Relaxed structures: SnS2

In SnS2, every S atom was replaced by Se or Te. Each began in the structure of SnS2, and the atoms and the lattice relaxed within its symmetry.

SnSe2 (P63mc), relaxed in PBE+D3(BJ) (VASP):
{"group": "P6_3mc", "cell": {"a": 3.839, "c": 11.997}, "sites": [["Se", "2a", 0, 0, 0.0084], ["Se", "2b", "1/3", "2/3", 0.7419], ["Sn", "2b", "1/3", "2/3", 0.3748]]}

SnTe2 (P63mc), relaxed in PBE+D3(BJ) (VASP):
{"group": "P6_3mc", "cell": {"a": 4.195, "c": 11.991}, "sites": [["Sn", "2b", "1/3", "2/3", 0.3733], ["Te", "2a", 0, 0, 0.0247], ["Te", "2b", "1/3", "2/3", 0.727]]}

SnSe2 (P63mc), held on the lattice of SnS2, relaxed in PBE+D3(BJ) (VASP):
{"group": "P6_3mc", "cell": {"a": 3.666, "c": 11.622}, "sites": [["Se", "2a", 0, 0, 0.0163], ["Se", "2b", "1/3", "2/3", 0.734], ["Sn", "2b", "1/3", "2/3", 0.3747]]}
